Relaxed structures: ZrTi2Pt9

One point defect at a time was put into ZrTi2Pt9: Pt-on-Ti antisite; Pt vacancy (site 3 of 4); Pt vacancy (site 4 of 4). The perfect cell has 24 atoms. Its lattice was held, and the atoms relaxed.

A neutral Pt-on-Ti antisite in ZrTi2Pt9 (P4/mmm), 24-atom cell, relaxed in r2SCAN:
{"group": "I4mm", "cell": {"a": 5.597, "c": 23.719}, "sites": [["Pt", "2a", 0, 0, 0.169], ["Pt", "4b", 0, 0.5, 0.1682], ["Pt", "4b", 0, 0.5, 0.3326], ["Pt", "4b", 0, 0.5, 0.4992], ["Pt", "8c", 0.2468, 0.2468, 0.752], ["Pt", "8c", 0.2478, 0.2478, 0.5848], ["Pt", "8c", 0.2499, 0.2499, 0.4136], ["Ti", "2a", 0, 0, 0.3324], ["Ti", "2a", 0, 0, 0.6675], ["Ti", "2a", 0, 0, 0.8282], ["Zr", "2a", 0, 0, 0.5017], ["Zr", "2a", 0, 0, 0.9997]]}

A neutral Pt-on-Ti antisite in ZrTi2Pt9 (P4/mmm), 24-atom cell, relaxed in PBEsol:
{"group": "I4mm", "cell": {"a": 5.565, "c": 23.582}, "sites": [["Pt", "2a", 0, 0, 0.1689], ["Pt", "4b", 0, 0.5, 0.1682], ["Pt", "4b", 0, 0.5, 0.3326], ["Pt", "4b", 0, 0.5, 0.4993], ["Pt", "8c", 0.247, 0.247, 0.7519], ["Pt", "8c", 0.2479, 0.2479, 0.5848], ["Pt", "8c", 0.2499, 0.2499, 0.4137], ["Ti", "2a", 0, 0, 0.3324], ["Ti", "2a", 0, 0, 0.6675], ["Ti", "2a", 0, 0, 0.8288], ["Zr", "2a", 0, 0, 0.5015], ["Zr", "2a", 0, 0, 0.9997]]}

A neutral Pt vacancy (site 3 of 4) in ZrTi2Pt9 (P4/mmm), 24-atom cell, relaxed in r2SCAN:
{"group": "I4mm", "cell": {"a": 5.597, "c": 23.719}, "sites": [["Pt", "2a", 0, 0, 0.002], ["Pt", "2a", 0, 0, 0.3301], ["Pt", "2a", 0, 0, 0.4998], ["Pt", "2a", 0, 0, 0.6679], ["Pt", "2a", 0, 0, 0.8316], ["Pt", "8c", 0.2474, 0.2474, 0.0889], ["Pt", "8c", 0.2475, 0.2475, 0.2476], ["Pt", "8c", 0.2498, 0.2498, 0.9136], ["Ti", "4b", 0, 0.5, 0.1682], ["Ti", "4b", 0, 0.5, 0.3307], ["Zr", "4b", 0, 0.5, 0.0012]]}

A neutral Pt vacancy (site 3 of 4) in ZrTi2Pt9 (P4/mmm), 24-atom cell, relaxed in PBEsol:
{"group": "I4mm", "cell": {"a": 5.565, "c": 23.582}, "sites": [["Pt", "2a", 0, 0, 0.0019], ["Pt", "2a", 0, 0, 0.3303], ["Pt", "2a", 0, 0, 0.5], ["Pt", "2a", 0, 0, 0.6679], ["Pt", "2a", 0, 0, 0.8316], ["Pt", "8c", 0.2475, 0.2475, 0.0887], ["Pt", "8c", 0.2475, 0.2475, 0.2477], ["Pt", "8c", 0.2498, 0.2498, 0.9137], ["Ti", "4b", 0, 0.5, 0.1681], ["Ti", "4b", 0, 0.5, 0.3308], ["Zr", "4b", 0, 0.5, 0.0012]]}

A neutral Pt vacancy (site 4 of 4) in ZrTi2Pt9 (P4/mmm), 24-atom cell, relaxed in r2SCAN:
23
Lattice="-3.9574 3.9574 0 -3.9574 -3.9574 0 0 3.9574 11.8594" pbc="T T T"
Pt -5.929 1.979 0.016
Pt -1.986 1.979 0.016
Zr -3.957 -3.894 0.055
Zr -3.957 -0.064 0.055
Pt -5.936 0 2.043
Pt -1.979 0 2.043
Pt -3.957 1.979 2.074
Pt -6 1.979 3.949
Pt -1.914 1.979 3.949
Ti -3.957 -0.075 3.956
Ti -3.957 4.033 3.956
Pt -3.957 -1.979 5.919
Pt -5.936 0 5.902
Pt -1.979 0 5.902
Pt -3.957 1.979 5.913
Ti -3.957 0.003 7.876
Pt -5.932 1.979 7.87
Pt -1.983 1.979 7.87
Ti -3.957 3.954 7.876
Pt -3.957 1.979 9.833
Pt -5.936 3.957 9.831
Pt -1.979 3.957 9.831
Pt -3.957 5.936 9.812

A neutral Pt vacancy (site 4 of 4) in ZrTi2Pt9 (P4/mmm), 24-atom cell, relaxed in PBEsol:
23
Lattice="-3.9348 3.9348 0 -3.9348 -3.9348 0 0 3.9348 11.7911" pbc="T T T"
Pt -5.889 1.967 0.015
Pt -1.981 1.967 0.015
Zr -3.935 -3.867 0.057
Zr -3.935 -0.068 0.057
Pt -5.902 0 2.031
Pt -1.967 0 2.031
Pt -3.935 1.967 2.055
Ti -3.935 -0.068 3.928
Pt -5.956 1.967 3.928
Pt -1.914 1.967 3.928
Ti -3.935 4.002 3.928
Pt -3.935 -1.967 5.881
Pt -5.902 0 5.87
Pt -1.967 0 5.87
Pt -3.935 1.967 5.878
Ti -3.935 0.001 7.832
Pt -5.898 1.967 7.825
Pt -1.972 1.967 7.825
Ti -3.935 3.934 7.832
Pt -3.935 1.967 9.78
Pt -5.902 3.935 9.776
Pt -1.967 3.935 9.776
Pt -3.935 5.902 9.759
